Relaxed structures: Ba3V2O8

A uniaxial stress strained Ba3V2O8 along [1-100]. Positive strain is tensile. The atoms and the rest of the lattice relaxed, so that the only stress is the imposed one.

Ba3V2O8 (R-3m), relaxed in r2SCAN+D3(BJ)-ATM+SOC:
{"group": "R-3m", "cell": {"a": 5.767, "c": 21.299}, "sites": [["Ba", "3a", 0, 0, 0], ["Ba", "6c", 0, 0, 0.205], ["O", "6c", 0, 0, 0.3275], ["O", "18h", 0.0105, 0.5052, 0.2323], ["V", "6c", 0, 0, 0.4072]]}

Ba3V2O8 (R-3m), -1.5% uniaxial strain along [1-100], relaxed in r2SCAN:
{"group": "C2/m", "cell": {"a": 9.877, "b": 5.823, "c": 7.852, "beta": 114.6}, "sites": [["Ba", "2a", 0, 0, 0], ["Ba", "4i", 0.2051, 0, 0.6159], ["O", "4i", 0.1751, 0.5, 0.0168], ["O", "4i", 0.2279, 0.5, 0.6952], ["O", "8j", 0.0151, 0.2596, 0.3018], ["V", "4i", 0.0933, 0.5, 0.7789]]}

Ba3V2O8 (R-3m), -1.5% uniaxial strain along [1-100], relaxed in PBEsol:
{"group": "C2/m", "cell": {"a": 9.785, "b": 5.769, "c": 7.784, "beta": 114.6}, "sites": [["Ba", "2a", 0, 0, 0], ["Ba", "4i", 0.2049, 0, 0.6155], ["O", "4i", 0.176, 0.5, 0.019], ["O", "4i", 0.229, 0.5, 0.6945], ["O", "8j", 0.0162, 0.2575, 0.3026], ["V", "4i", 0.0934, 0.5, 0.779]]}

Ba3V2O8 (R-3m), -1.5% uniaxial strain along [1-100], relaxed in r2SCAN+D3(BJ)-ATM+SOC:
{"group": "C2/m", "cell": {"a": 9.839, "b": 5.8, "c": 7.833, "beta": 114.56}, "sites": [["Ba", "2a", 0, 0, 0], ["Ba", "4i", 0.2049, 0, 0.6156], ["O", "4i", 0.1752, 0.5, 0.0173], ["O", "4i", 0.2282, 0.5, 0.695], ["O", "8j", 0.0155, 0.259, 0.3022], ["V", "4i", 0.0933, 0.5, 0.779]]}

Ba3V2O8 (R-3m), -0.75% uniaxial strain along [1-100], relaxed in r2SCAN:
{"group": "C2/m", "cell": {"a": 9.952, "b": 5.806, "c": 7.857, "beta": 114.89}, "sites": [["Ba", "2a", 0, 0, 0], ["Ba", "4i", 0.2051, 0, 0.6156], ["O", "4i", 0.1738, 0.5, 0.0169], ["O", "4i", 0.2273, 0.5, 0.6961], ["O", "8j", 0.015, 0.259, 0.3024], ["V", "4i", 0.0931, 0.5, 0.7787]]}

Ba3V2O8 (R-3m), -0.75% uniaxial strain along [1-100], relaxed in PBEsol:
{"group": "C2/m", "cell": {"a": 9.86, "b": 5.752, "c": 7.788, "beta": 114.88}, "sites": [["Ba", "2a", 0, 0, 0], ["Ba", "4i", 0.2049, 0, 0.6152], ["O", "4i", 0.1746, 0.5, 0.0191], ["O", "4i", 0.2285, 0.5, 0.6954], ["O", "8j", 0.016, 0.2569, 0.3031], ["V", "4i", 0.0931, 0.5, 0.7787]]}

Ba3V2O8 (R-3m), -0.75% uniaxial strain along [1-100], relaxed in r2SCAN+D3(BJ)-ATM+SOC:
{"group": "C2/m", "cell": {"a": 9.914, "b": 5.783, "c": 7.837, "beta": 114.85}, "sites": [["Ba", "2a", 0, 0, 0], ["Ba", "4i", 0.205, 0, 0.6154], ["O", "4i", 0.1738, 0.5, 0.0174], ["O", "4i", 0.2276, 0.5, 0.6959], ["O", "8j", 0.0153, 0.2584, 0.3027], ["V", "4i", 0.0931, 0.5, 0.7788]]}

Ba3V2O8 (R-3m), +0.75% uniaxial strain along [1-100], relaxed in r2SCAN:
{"group": "C2/m", "cell": {"a": 10.103, "b": 5.774, "c": 7.866, "beta": 115.43}, "sites": [["Ba", "2a", 0, 0, 0], ["Ba", "4i", 0.2051, 0, 0.6152], ["O", "4i", 0.171, 0.5, 0.0172], ["O", "4i", 0.2262, 0.5, 0.6981], ["O", "8j", 0.0146, 0.2579, 0.3033], ["V", "4i", 0.0926, 0.5, 0.7783]]}

Ba3V2O8 (R-3m), +0.75% uniaxial strain along [1-100], relaxed in PBEsol:
{"group": "C2/m", "cell": {"a": 10.009, "b": 5.72, "c": 7.796, "beta": 115.41}, "sites": [["Ba", "2a", 0, 0, 0], ["Ba", "4i", 0.2049, 0, 0.6146], ["O", "4i", 0.1716, 0.5, 0.0194], ["O", "4i", 0.2274, 0.5, 0.6974], ["O", "8j", 0.0156, 0.2557, 0.3041], ["V", "4i", 0.0926, 0.5, 0.7784]]}

Ba3V2O8 (R-3m), +0.75% uniaxial strain along [1-100], relaxed in r2SCAN+D3(BJ)-ATM+SOC:
{"group": "C2/m", "cell": {"a": 10.064, "b": 5.752, "c": 7.846, "beta": 115.39}, "sites": [["Ba", "2a", 0, 0, 0], ["Ba", "4i", 0.205, 0, 0.6149], ["O", "4i", 0.1712, 0.5, 0.0177], ["O", "4i", 0.2265, 0.5, 0.6978], ["O", "8j", 0.0149, 0.2573, 0.3036], ["V", "4i", 0.0926, 0.5, 0.7784]]}

Ba3V2O8 (R-3m), +1.5% uniaxial strain along [1-100], relaxed in r2SCAN:
{"group": "C2/m", "cell": {"a": 10.178, "b": 5.759, "c": 7.871, "beta": 115.68}, "sites": [["Ba", "2a", 0, 0, 0], ["Ba", "4i", 0.2049, 0, 0.6149], ["O", "4i", 0.1696, 0.5, 0.0174], ["O", "4i", 0.2256, 0.5, 0.6991], ["O", "8j", 0.0144, 0.2574, 0.3038], ["V", "4i", 0.0923, 0.5, 0.7782]]}

Ba3V2O8 (R-3m), +1.5% uniaxial strain along [1-100], relaxed in PBEsol:
{"group": "C2/m", "cell": {"a": 10.083, "b": 5.705, "c": 7.8, "beta": 115.65}, "sites": [["Ba", "2a", 0, 0, 0], ["Ba", "4i", 0.2049, 0, 0.6144], ["O", "4i", 0.1702, 0.5, 0.0195], ["O", "4i", 0.2269, 0.5, 0.6984], ["O", "8j", 0.0153, 0.2552, 0.3045], ["V", "4i", 0.0924, 0.5, 0.7782]]}

Ba3V2O8 (R-3m), +1.5% uniaxial strain along [1-100], relaxed in r2SCAN+D3(BJ)-ATM+SOC:
{"group": "C2/m", "cell": {"a": 10.139, "b": 5.737, "c": 7.851, "beta": 115.64}, "sites": [["Ba", "2a", 0, 0, 0], ["Ba", "4i", 0.205, 0, 0.6147], ["O", "4i", 0.1698, 0.5, 0.0179], ["O", "4i", 0.226, 0.5, 0.6988], ["O", "8j", 0.0146, 0.2568, 0.304], ["V", "4i", 0.0924, 0.5, 0.7783]]}

Ba3V2O8 (R-3m), +1.5% uniaxial strain along [1-100], other dimensions held, relaxed in r2SCAN:
{"group": "C2/m", "cell": {"a": 10.178, "b": 5.79, "c": 7.882, "beta": 115.5}, "sites": [["Ba", "2a", 0, 0, 0], ["Ba", "4i", 0.205, 0, 0.6155], ["O", "4i", 0.17, 0.5, 0.017], ["O", "4i", 0.2258, 0.5, 0.6991], ["O", "8j", 0.014, 0.2582, 0.3031], ["V", "4i", 0.0925, 0.5, 0.7784]]}

Ba3V2O8 (R-3m), +1.5% uniaxial strain along [1-100], other dimensions held, relaxed in PBEsol:
{"group": "C2/m", "cell": {"a": 10.083, "b": 5.736, "c": 7.813, "beta": 115.48}, "sites": [["Ba", "2a", 0, 0, 0], ["Ba", "4i", 0.2048, 0, 0.6148], ["O", "4i", 0.1706, 0.5, 0.019], ["O", "4i", 0.2269, 0.5, 0.6982], ["O", "8j", 0.015, 0.256, 0.3039], ["V", "4i", 0.0925, 0.5, 0.7783]]}

Ba3V2O8 (R-3m), +1.5% uniaxial strain along [1-100], other dimensions held, relaxed in r2SCAN+D3(BJ)-ATM+SOC:
{"group": "C2/m", "cell": {"a": 10.139, "b": 5.767, "c": 7.863, "beta": 115.45}, "sites": [["Ba", "2a", 0, 0, 0], ["Ba", "4i", 0.205, 0, 0.615], ["O", "4i", 0.1702, 0.5, 0.0174], ["O", "4i", 0.226, 0.5, 0.6986], ["O", "8j", 0.0143, 0.2576, 0.3034], ["V", "4i", 0.0925, 0.5, 0.7784]]}
